Crystal record: Si2CSn (Ama2)

Si2CSn was built from Si2GeSn (Ama2; itself made from Si by substitution) by replacing Ge by C.

Method
r2SCAN: meta-GGA DFT (VASP), gave the structure
PBEsol: plane-wave DFT (VASP), relaxed for itself
PET-OMAD-S: machine-learned potential, relaxed for itself

Computing times, on virtual CPUs of a shared Intel Xeon server
Method | k-points | One run
r2SCAN (VASP) | 10×6×6 | 2.7 min on 2 CPUs
PBEsol (VASP) | 10×6×6 | 3 min on 1 CPU
r2SCAN+SOC (VASP) | 10×6×6 | 10 min on 8 CPUs
r2SCAN-L (VASP) | 10×6×6 | 4.2 min on 8 CPUs
sX-LDA (VASP) | 5×3×3 | 10 min on 8 CPUs
HSE06 (VASP) | 5×3×3 | 5.3 min on 8 CPUs
PET-OMAD-S | n/a | under 1 s on 1 CPU
One run is the wall time to compute the 8-atom cell from scratch, at fixed geometry with those k-points, plus any analysis of its bands, orbitals and charges, which differs between methods.

The cell's proportions changed by 22% as it relaxed. The formation energy's elemental references include diamond-cubic C. The density of states is a broadened average over interpolated bands, and can be 20% or more from the value at the Fermi level itself.

Structure
{"space_group": "Ama2 (No. 40)", "abc_angstrom": [3.183, 11.105, 7.808], "angles": [90, 90, 90], "sites": [["Si", "4b", 0.75, 0.0912, 0.336], ["Si", "4b", 0.75, 0.2204, 0.0757], ["C", "4b", 0.25, 0.313, 0.0416], ["Sn", "4b", 0.25, 0.3969, 0.2967]]}

Properties
Method | Formation energy (eV/atom) | Volume per atom (Å³) | Bulk modulus (GPa) | Density of states within 0.4 eV of E_F (states/eV per atom)
r2SCAN | 0.482 | 17.25 | n/a | 0.30
PBEsol | 0.420 | 17.05 | n/a | 0.30
PET-OMAD-S | 0.423 | 17.26 | 96 | n/a

It has no band gap in r2SCAN.

Stability
At 0 K, r2SCAN finds almost no stiffness against one strain. In r2SCAN it is unstable against its elements.